Relaxed structures: NbW3Ni4Ge4

In NbW3Ni4Ge4, a fraction x of the Ni atoms was replaced by Co. Every composition used one cell of 12 atoms with 4 of these sites, and the atoms and the lattice relaxed.

NbW3Ni4Ge4 (Pm), relaxed in r2SCAN+rVV10:
{"group": "Pm", "cell": {"a": 6.22, "b": 3.625, "c": 7.164, "beta": 90.87}, "sites": [["Ge", "1a", 0.2946, 0, 0.1219], ["Ge", "1a", 0.7893, 0, 0.3776], ["Ge", "1b", 0.2046, 0.5, 0.6234], ["Ge", "1b", 0.7101, 0.5, 0.875], ["Nb", "1b", 0.9855, 0.5, 0.1645], ["Ni", "1a", 0.1655, 0, 0.4277], ["Ni", "1a", 0.6606, 0, 0.0696], ["Ni", "1b", 0.3418, 0.5, 0.9256], ["Ni", "1b", 0.8325, 0.5, 0.5741], ["W", "1a", 0.0185, 0, 0.8392], ["W", "1a", 0.5179, 0, 0.6551], ["W", "1b", 0.4792, 0.5, 0.3463]]}

NbW3CoNi3Ge4 (Pm), relaxed in PBEsol:
{"group": "Pm", "cell": {"a": 6.173, "b": 3.645, "c": 7.131, "beta": 90.74}, "sites": [["Co", "1a", 0.6613, 0, 0.0676], ["Ge", "1a", 0.2935, 0, 0.122], ["Ge", "1a", 0.7861, 0, 0.3776], ["Ge", "1b", 0.2086, 0.5, 0.6225], ["Ge", "1b", 0.7113, 0.5, 0.8765], ["Nb", "1b", 0.9808, 0.5, 0.1651], ["Ni", "1a", 0.1653, 0, 0.4283], ["Ni", "1b", 0.3407, 0.5, 0.9278], ["Ni", "1b", 0.8334, 0.5, 0.5731], ["W", "1a", 0.0192, 0, 0.8372], ["W", "1a", 0.5187, 0, 0.6606], ["W", "1b", 0.4811, 0.5, 0.3415]]}

NbW3CoNi3Ge4 (Pm), relaxed in r2SCAN+rVV10:
{"group": "Pm", "cell": {"a": 6.205, "b": 3.624, "c": 7.157, "beta": 90.81}, "sites": [["Co", "1a", 0.6604, 0, 0.0676], ["Ge", "1a", 0.295, 0, 0.123], ["Ge", "1a", 0.7864, 0, 0.3765], ["Ge", "1b", 0.2072, 0.5, 0.624], ["Ge", "1b", 0.7107, 0.5, 0.875], ["Nb", "1b", 0.9807, 0.5, 0.1636], ["Ni", "1a", 0.1638, 0, 0.4282], ["Ni", "1b", 0.3426, 0.5, 0.9276], ["Ni", "1b", 0.8343, 0.5, 0.5732], ["W", "1a", 0.0203, 0, 0.839], ["W", "1a", 0.5185, 0, 0.6579], ["W", "1b", 0.4801, 0.5, 0.3446]]}

NbW3CoNi3Ge4 (Pm), relaxed in HSE06:
{"group": "Pm", "cell": {"a": 6.264, "b": 3.582, "c": 7.192, "beta": 90.75}, "sites": [["Co", "1a", 0.662, 0, 0.0684], ["Ge", "1a", 0.2997, 0, 0.1242], ["Ge", "1a", 0.7886, 0, 0.3734], ["Ge", "1b", 0.2037, 0.5, 0.6263], ["Ge", "1b", 0.7075, 0.5, 0.8744], ["Nb", "1b", 0.9816, 0.5, 0.1591], ["Ni", "1a", 0.1624, 0, 0.4274], ["Ni", "1b", 0.3421, 0.5, 0.9261], ["Ni", "1b", 0.8344, 0.5, 0.5738], ["W", "1a", 0.0205, 0, 0.844], ["W", "1a", 0.5177, 0, 0.652], ["W", "1b", 0.4798, 0.5, 0.3509]]}

NbW3Co2Ni2Ge4 (Pm), relaxed in PBEsol:
{"group": "Pm", "cell": {"a": 6.164, "b": 3.647, "c": 7.118, "beta": 91.02}, "sites": [["Co", "1a", 0.1639, 0, 0.4309], ["Co", "1a", 0.6574, 0, 0.0649], ["Ge", "1a", 0.2895, 0, 0.1235], ["Ge", "1a", 0.7852, 0, 0.3753], ["Ge", "1b", 0.2094, 0.5, 0.6245], ["Ge", "1b", 0.7156, 0.5, 0.8755], ["Nb", "1b", 0.9818, 0.5, 0.1688], ["Ni", "1b", 0.3451, 0.5, 0.9309], ["Ni", "1b", 0.835, 0.5, 0.5705], ["W", "1a", 0.0214, 0, 0.8331], ["W", "1a", 0.5203, 0, 0.6582], ["W", "1b", 0.4754, 0.5, 0.344]]}

NbW3Co2Ni2Ge4 (Pm), relaxed in r2SCAN+rVV10:
{"group": "Pm", "cell": {"a": 6.193, "b": 3.626, "c": 7.143, "beta": 91.01}, "sites": [["Co", "1a", 0.1624, 0, 0.4305], ["Co", "1a", 0.6572, 0, 0.0654], ["Ge", "1a", 0.2912, 0, 0.1242], ["Ge", "1a", 0.7855, 0, 0.3748], ["Ge", "1b", 0.2082, 0.5, 0.6255], ["Ge", "1b", 0.7145, 0.5, 0.8742], ["Nb", "1b", 0.9816, 0.5, 0.1669], ["Ni", "1b", 0.3462, 0.5, 0.9304], ["Ni", "1b", 0.8361, 0.5, 0.5705], ["W", "1a", 0.0222, 0, 0.8352], ["W", "1a", 0.5199, 0, 0.6563], ["W", "1b", 0.475, 0.5, 0.346]]}

NbW3Co2Ni2Ge4 (Pm), relaxed in HSE06:
{"group": "Pm", "cell": {"a": 6.239, "b": 3.587, "c": 7.172, "beta": 90.93}, "sites": [["Co", "1a", 0.1638, 0, 0.4284], ["Co", "1a", 0.6608, 0, 0.0685], ["Ge", "1a", 0.2962, 0, 0.125], ["Ge", "1a", 0.7899, 0, 0.3742], ["Ge", "1b", 0.2032, 0.5, 0.6257], ["Ge", "1b", 0.7103, 0.5, 0.8742], ["Nb", "1b", 0.9832, 0.5, 0.1628], ["Ni", "1b", 0.3438, 0.5, 0.9279], ["Ni", "1b", 0.8342, 0.5, 0.5722], ["W", "1a", 0.0215, 0, 0.839], ["W", "1a", 0.5173, 0, 0.6518], ["W", "1b", 0.4758, 0.5, 0.3503]]}

NbW3Co3NiGe4 (Pm), relaxed in PBEsol:
{"group": "Pm", "cell": {"a": 6.14, "b": 3.671, "c": 7.062, "beta": 90.97}, "sites": [["Co", "1a", 0.1535, 0, 0.4386], ["Co", "1a", 0.6531, 0, 0.0607], ["Co", "1b", 0.8437, 0.5, 0.5631], ["Ge", "1a", 0.2833, 0, 0.1253], ["Ge", "1a", 0.7785, 0, 0.3732], ["Ge", "1b", 0.2166, 0.5, 0.6271], ["Ge", "1b", 0.7212, 0.5, 0.873], ["Nb", "1b", 0.9793, 0.5, 0.1732], ["Ni", "1b", 0.3492, 0.5, 0.9354], ["W", "1a", 0.0199, 0, 0.8284], ["W", "1a", 0.5286, 0, 0.6601], ["W", "1b", 0.4732, 0.5, 0.342]]}

NbW3Co3NiGe4 (Pm), relaxed in r2SCAN+rVV10:
{"group": "Pm", "cell": {"a": 6.176, "b": 3.642, "c": 7.094, "beta": 90.86}, "sites": [["Co", "1a", 0.1512, 0, 0.4384], ["Co", "1a", 0.6541, 0, 0.0625], ["Co", "1b", 0.8455, 0.5, 0.5627], ["Ge", "1a", 0.2861, 0, 0.1262], ["Ge", "1a", 0.7791, 0, 0.3729], ["Ge", "1b", 0.2151, 0.5, 0.628], ["Ge", "1b", 0.719, 0.5, 0.8714], ["Nb", "1b", 0.9794, 0.5, 0.17], ["Ni", "1b", 0.3494, 0.5, 0.9338], ["W", "1a", 0.0205, 0, 0.8319], ["W", "1a", 0.5281, 0, 0.6579], ["W", "1b", 0.4725, 0.5, 0.3443]]}

NbW3Co3NiGe4 (Pm), relaxed in HSE06:
{"group": "Pm", "cell": {"a": 6.218, "b": 3.592, "c": 7.143, "beta": 90.52}, "sites": [["Co", "1a", 0.1454, 0, 0.4389], ["Co", "1a", 0.6602, 0, 0.0688], ["Co", "1b", 0.851, 0.5, 0.5602], ["Ge", "1a", 0.2921, 0, 0.1275], ["Ge", "1a", 0.7806, 0, 0.3723], ["Ge", "1b", 0.2137, 0.5, 0.6287], ["Ge", "1b", 0.7133, 0.5, 0.8706], ["Nb", "1b", 0.9811, 0.5, 0.1637], ["Ni", "1b", 0.3454, 0.5, 0.9296], ["W", "1a", 0.018, 0, 0.8381], ["W", "1a", 0.5291, 0, 0.6543], ["W", "1b", 0.4701, 0.5, 0.3474]]}

NbW3Co4Ge4 (Pm), relaxed in PBEsol:
{"group": "Pm", "cell": {"a": 6.13, "b": 3.686, "c": 7.006, "beta": 90.55}, "sites": [["Co", "1a", 0.1502, 0, 0.4407], ["Co", "1a", 0.649, 0, 0.0577], ["Co", "1b", 0.3532, 0.5, 0.9391], ["Co", "1b", 0.8472, 0.5, 0.561], ["Ge", "1a", 0.2799, 0, 0.1242], ["Ge", "1a", 0.7738, 0, 0.3751], ["Ge", "1b", 0.2216, 0.5, 0.6266], ["Ge", "1b", 0.7237, 0.5, 0.8724], ["Nb", "1b", 0.9776, 0.5, 0.1735], ["W", "1a", 0.0252, 0, 0.8279], ["W", "1a", 0.5249, 0, 0.6681], ["W", "1b", 0.4737, 0.5, 0.3336]]}

NbW3Co4Ge4 (Pm), relaxed in r2SCAN+rVV10:
{"group": "Pm", "cell": {"a": 6.17, "b": 3.656, "c": 7.034, "beta": 90.56}, "sites": [["Co", "1a", 0.1486, 0, 0.4401], ["Co", "1a", 0.6486, 0, 0.0584], ["Co", "1b", 0.3542, 0.5, 0.9382], ["Co", "1b", 0.8483, 0.5, 0.5613], ["Ge", "1a", 0.2824, 0, 0.1253], ["Ge", "1a", 0.775, 0, 0.374], ["Ge", "1b", 0.2196, 0.5, 0.628], ["Ge", "1b", 0.7219, 0.5, 0.871], ["Nb", "1b", 0.9777, 0.5, 0.1705], ["W", "1a", 0.0259, 0, 0.8313], ["W", "1a", 0.5247, 0, 0.6646], ["W", "1b", 0.4731, 0.5, 0.3373]]}

NbW3Co4Ge4 (Pm), relaxed in HSE06:
{"group": "Pm", "cell": {"a": 6.212, "b": 3.622, "c": 7.041, "beta": 90.5}, "sites": [["Co", "1a", 0.1456, 0, 0.4409], ["Co", "1a", 0.6472, 0, 0.0583], ["Co", "1b", 0.3555, 0.5, 0.9389], ["Co", "1b", 0.8508, 0.5, 0.5595], ["Ge", "1a", 0.2853, 0, 0.1269], ["Ge", "1a", 0.7768, 0, 0.3716], ["Ge", "1b", 0.2171, 0.5, 0.6303], ["Ge", "1b", 0.7196, 0.5, 0.8697], ["Nb", "1b", 0.978, 0.5, 0.1657], ["W", "1a", 0.0273, 0, 0.8372], ["W", "1a", 0.5252, 0, 0.659], ["W", "1b", 0.4717, 0.5, 0.3422]]}
